Relaxed structures: Cs2KZrOF5

One point defect at a time was put into Cs2KZrOF5: F vacancy (6-fold site); H interstitial. The perfect cell has 30 atoms. Its lattice was held, and the atoms relaxed.

Cs2KZrOF5 (I4mm), relaxed in r2SCAN (VASP):
{"group": "I4mm", "cell": {"a": 6.555, "c": 9.344}, "sites": [["Cs", "4b", 0, 0.5, 0.4962], ["F", "2a", 0, 0, 0.4714], ["F", "8c", 0.2224, 0.2224, 0.2584], ["K", "2a", 0, 0, 0.7526], ["O", "2a", 0, 0, 0.0348], ["Zr", "2a", 0, 0, 0.2343]]}

A neutral F vacancy (6-fold site) in Cs2KZrOF5 (I4mm), 30-atom cell, spin-polarized, relaxed in r2SCAN (VASP):
29
Lattice="0 6.5549 0 6.5549 0 0 -3.2774 -3.2774 -14.0159" pbc="T T T"
Cs 3.277 0 -13.988
Cs 0 3.277 -13.988
F 0 0 -13.763
F -1.456 -1.456 -11.788
F 1.456 -1.456 -11.788
F -1.456 1.456 -11.788
F 1.456 1.456 -11.788
K 3.277 3.277 -11.749
Zr 0 0 -11.548
O 0 0 -9.683
Cs 3.277 0 -9.321
Cs 0 3.277 -9.321
K 0 0 -7.047
F 1.824 1.824 -7.035
F 4.731 1.824 -7.035
F 1.824 4.731 -7.035
F 4.731 4.731 -7.035
Zr 3.277 3.277 -6.804
O 3.277 3.277 -4.952
Cs 3.277 0 -4.624
Cs 0 3.277 -4.624
F 0 0 -4.417
F 1.458 1.458 -2.427
F 5.097 1.458 -2.427
F 1.458 5.097 -2.427
F 5.097 5.097 -2.427
K 3.277 3.277 -2.335
Zr 0 0 -2.204
O 0 0 -0.341

A neutral F vacancy (6-fold site) in Cs2KZrOF5 (I4mm), 30-atom cell, spin-polarized, relaxed in PBEsol (VASP):
29
Lattice="0 6.5209 0 6.5209 0 0 -3.2605 -3.2605 -13.975" pbc="T T T"
Cs 3.26 0 -13.929
Cs 0 3.26 -13.929
F 0 0 -13.729
F -1.45 -1.45 -11.764
F 1.45 -1.45 -11.764
F -1.45 1.45 -11.764
F 1.45 1.45 -11.764
K 3.26 3.26 -11.713
Zr 0 0 -11.52
O 0 0 -9.651
Cs 3.26 0 -9.291
Cs 0 3.26 -9.291
K 0 0 -7.034
F 1.816 1.816 -7.024
F 4.705 1.816 -7.024
F 1.816 4.705 -7.024
F 4.705 4.705 -7.024
Zr 3.26 3.26 -6.777
O 3.26 3.26 -4.924
Cs 3.26 0 -4.591
Cs 0 3.26 -4.591
F 0 0 -4.406
F 1.452 1.452 -2.424
F 5.069 1.452 -2.424
F 1.452 5.069 -2.424
F 5.069 5.069 -2.424
K 3.26 3.26 -2.323
Zr 0 0 -2.198
O 0 0 -0.332

A neutral H interstitial in Cs2KZrOF5 (I4mm), 30-atom cell, spin-polarized, relaxed in r2SCAN (VASP):
31
Lattice="0 6.5549 0 6.5549 0 0 -3.2774 -3.2774 -14.0159" pbc="T T T"
H 2.392 2.487 -14.014
F -0.245 -0.221 -13.837
F 1.372 1.401 -12.093
F 1.385 -1.528 -11.868
F -1.541 1.389 -11.846
F -1.527 -1.524 -11.685
Zr -0.056 -0.049 -11.655
K 3.203 3.213 -11.646
O 0.07 0.061 -9.795
Cs 3.234 -0.051 -9.373
Cs -0.042 3.224 -9.379
F 3.199 3.178 -9.136
K -0.035 -0.056 -7.16
F 4.685 1.755 -7.171
F 1.794 4.688 -7.172
F 4.703 4.672 -7.237
F 1.773 1.781 -7.112
Zr 3.244 3.227 -6.926
O 3.298 3.268 -5.066
Cs 3.2 -0.058 -4.694
Cs -0.047 3.158 -4.725
F 0.079 -0.014 -4.585
F 1.33 1.411 -2.602
F 1.296 4.93 -2.532
Zr -0.137 -0.144 -2.42
F 5 1.364 -2.445
K 3.178 3.177 -2.442
F 4.938 4.926 -1.992
O 6.374 6.371 -0.28
Cs 6.494 3 -0.117
Cs 2.935 6.511 -0.132

A neutral H interstitial in Cs2KZrOF5 (I4mm), 30-atom cell, spin-polarized, relaxed in PBEsol (VASP):
31
Lattice="0 6.5209 0 6.5209 0 0 -3.2605 -3.2605 -13.975" pbc="T T T"
F -0.273 -0.299 -13.786
F 1.309 1.429 -12.108
F 1.442 -1.46 -11.799
F -1.592 1.318 -11.838
F -1.463 -1.578 -11.576
Zr -0.057 -0.05 -11.614
K 3.18 3.185 -11.614
O 0.092 0.133 -9.759
Cs 3.196 -0.038 -9.344
Cs -0.035 3.19 -9.336
F 3.108 3.069 -9.11
F 4.635 4.677 -7.326
F 1.739 4.62 -7.17
K -0.041 -0.06 -7.141
F 4.706 1.787 -7.138
F 1.81 1.722 -6.992
Zr 3.232 3.216 -6.911
O 3.334 3.346 -5.054
Cs 3.177 -0.067 -4.693
Cs -0.036 3.141 -4.714
F 0.02 -0.04 -4.565
F 1.392 1.344 -2.691
F 5.007 1.382 -2.497
F 1.277 4.902 -2.481
Zr -0.127 -0.127 -2.405
K 3.177 3.176 -2.441
F 4.879 4.981 -1.913
O 6.358 6.376 -0.287
Cs 6.461 2.982 -0.104
Cs 2.913 6.479 -0.098
H 5.65 5.734 -0.034
